Relaxed structures: ZnCN2

Films of ZnCN2 were cut with (10-10) or (11-20) faces. Each has the bulk's composition, and bare surfaces. Indices refer to the conventional cell of the ordered crystal (R-3m). The in-plane lattice was held at the bulk's, and all atoms relaxed.

The (10-10) surface of ZnCN2 (R-3m), 9.3 Å film, relaxed in HSE06 (VASP):
40
Lattice="3.2686 0 0 0 14.0149 0 0 0 21.3779" pbc="T T F"
N 1.634 12.465 6.16
C 1.634 11.279 6.301
N 0 3.259 6.457
N 1.634 10.033 6.46
Zn 1.634 4.193 6.79
C 0 2.062 6.852
N 0 0.95 7.271
Zn 0 9.402 7.361
Zn 1.634 13.663 7.652
N 1.634 5.499 8.211
C 1.634 6.77 8.167
N 1.634 7.954 8.212
N 0 12.804 9.098
C 0 11.591 9.225
Zn 0 4.745 9.439
N 0 10.365 9.356
N 1.634 1.093 10.25
C 1.634 2.289 10.211
N 1.634 3.538 10.163
Zn 1.634 9.482 10.481
Zn 0 13.876 10.897
N 0 8.25 11.128
N 0 5.805 11.215
C 0 7.055 11.167
Zn 1.634 4.598 11.939
N 1.634 12.993 12.022
C 1.634 11.767 12.153
N 1.634 10.554 12.28
N 0 1.39 13.166
C 0 2.573 13.21
N 0 3.844 13.167
Zn 0 9.696 13.726
Zn 1.634 13.956 14.017
N 1.634 8.394 14.107
C 1.634 7.281 14.526
Zn 0 5.15 14.588
N 1.634 6.084 14.921
N 0 13.325 14.918
C 0 12.079 15.077
N 0 10.893 15.218

The (10-10) surface of ZnCN2 (R-3m), 9.3 Å film, relaxed in PBEsol (VASP):
40
Lattice="3.2253 0 0 0 14.004 0 0 0 21.3779" pbc="T T F"
N 1.613 12.446 6.28
C 1.613 11.25 6.41
N 1.613 9.99 6.541
N 0 3.316 6.604
C 0 2.091 6.943
Zn 1.613 4.248 6.928
N 0 0.948 7.301
Zn 0 9.414 7.485
Zn 1.613 13.671 7.743
N 1.613 5.598 8.285
C 1.613 6.869 8.323
N 1.613 8.063 8.455
N 0 12.845 9.13
C 0 11.622 9.269
N 0 10.389 9.407
Zn 0 4.757 9.464
N 1.613 3.557 10.118
N 1.613 1.09 10.193
C 1.613 2.295 10.157
Zn 1.613 9.435 10.449
Zn 0 13.905 10.929
C 0 7.041 11.221
N 0 8.246 11.184
N 0 5.779 11.26
Zn 1.613 4.579 11.914
N 1.613 12.951 11.971
C 1.613 11.718 12.109
N 1.613 10.495 12.248
N 0 1.273 12.923
C 0 2.467 13.055
N 0 3.738 13.093
Zn 0 9.67 13.635
Zn 1.613 13.926 13.893
N 1.613 8.388 14.077
C 1.613 7.245 14.435
Zn 0 5.088 14.45
N 1.613 6.02 14.774
N 0 13.35 14.837
C 0 12.09 14.968
N 0 10.894 15.098

The (10-10) surface of ZnCN2 (R-3m), 9.3 Å film, relaxed in r2SCAN (VASP):
40
Lattice="3.2397 0 0 0 14.0272 0 0 0 21.3779" pbc="T T F"
N 1.62 12.51 6.253
C 1.62 11.318 6.38
N 1.62 10.063 6.513
N 0 3.329 6.582
C 0 2.116 6.945
Zn 1.62 4.267 6.9
N 0 0.985 7.326
Zn 0 9.47 7.446
Zn 1.62 13.712 7.744
N 1.62 5.611 8.276
C 1.62 6.88 8.289
N 1.62 8.069 8.392
N 0 12.86 9.13
C 0 11.643 9.263
N 0 10.414 9.395
Zn 0 4.767 9.456
N 1.62 3.558 10.113
N 1.62 1.102 10.214
C 1.62 2.301 10.165
Zn 1.62 9.458 10.439
Zn 0 13.921 10.939
C 0 7.05 11.213
N 0 8.249 11.164
N 0 5.794 11.265
Zn 1.62 4.585 11.922
N 1.62 12.964 11.983
C 1.62 11.736 12.115
N 1.62 10.519 12.248
N 0 1.282 12.986
C 0 2.471 13.089
N 0 3.741 13.102
Zn 0 9.666 13.634
Zn 1.62 13.909 13.932
N 1.62 8.366 14.051
C 1.62 7.236 14.433
Zn 0 5.085 14.478
N 1.62 6.022 14.796
N 0 13.315 14.865
C 0 12.061 14.998
N 0 10.868 15.125

The (11-20) surface of ZnCN2 (R-3m), 9.7 Å film, relaxed in HSE06 (VASP):
24
Lattice="5.0383 -0.0223 0 -2.0973 5.2586 0 0 0 21.0617" pbc="T T F"
C 2.519 -0.011 6.371
N 3.528 0.685 6.4
N -0.587 4.551 6.4
Zn -1.049 2.629 6.69
Zn 0 0 7.84
N 0.386 2.061 8.077
C 1.471 2.618 8.067
N 2.555 3.176 8.077
C 2.519 -0.011 9.698
N 3.628 0.506 9.691
N -0.687 4.731 9.691
Zn -1.049 2.629 9.851
Zn 0 0 11.211
N 0.362 2.101 11.371
C 1.471 2.618 11.364
N 2.579 3.135 11.371
C 2.519 -0.011 12.995
N 3.604 0.546 12.984
N -0.663 4.69 12.984
Zn -1.049 2.629 13.222
Zn 0 0 14.371
N 0.462 1.922 14.662
C 1.471 2.618 14.691
N 2.479 3.314 14.662

The (11-20) surface of ZnCN2 (R-3m), 9.7 Å film, relaxed in PBEsol (VASP):
24
Lattice="5.0257 -0.0004 0 -2.0695 5.189 0 0 0 21.0617" pbc="T T F"
C 2.513 0 6.436
N 3.535 0.694 6.468
N -0.579 4.495 6.468
Zn -1.035 2.594 6.733
Zn 0 0 7.916
N 0.377 2.047 8.132
C 1.478 2.594 8.122
N 2.58 3.141 8.132
C 2.513 0 9.706
N 3.639 0.506 9.698
N -0.682 4.683 9.698
Zn -1.035 2.594 9.837
Zn 0 0 11.225
N 0.352 2.089 11.364
C 1.478 2.594 11.356
N 2.604 3.1 11.364
C 2.513 0 12.939
N 3.614 0.547 12.93
N -0.658 4.642 12.93
Zn -1.035 2.594 13.145
Zn 0 0 14.328
N 0.456 1.9 14.594
C 1.478 2.594 14.626
N 2.5 3.288 14.594

The (11-20) surface of ZnCN2 (R-3m), 9.7 Å film, relaxed in r2SCAN (VASP):
24
Lattice="5.036 -0.0052 0 -2.0788 5.2122 0 0 0 21.0617" pbc="T T F"
C 2.518 -0.003 6.413
N 3.536 0.689 6.443
N -0.579 4.518 6.443
Zn -1.039 2.606 6.72
Zn 0 0 7.889
N 0.385 2.054 8.112
C 1.479 2.603 8.102
N 2.573 3.153 8.112
C 2.518 -0.003 9.703
N 3.636 0.506 9.695
N -0.679 4.701 9.695
Zn -1.039 2.606 9.839
Zn 0 0 11.222
N 0.36 2.095 11.366
C 1.479 2.603 11.359
N 2.597 3.112 11.366
N 3.612 0.547 12.949
N -0.655 4.66 12.949
C 2.518 -0.003 12.96
Zn -1.039 2.606 13.173
Zn 0 0 14.342
N 0.46 1.912 14.619
C 1.479 2.603 14.649
N 2.497 3.295 14.619
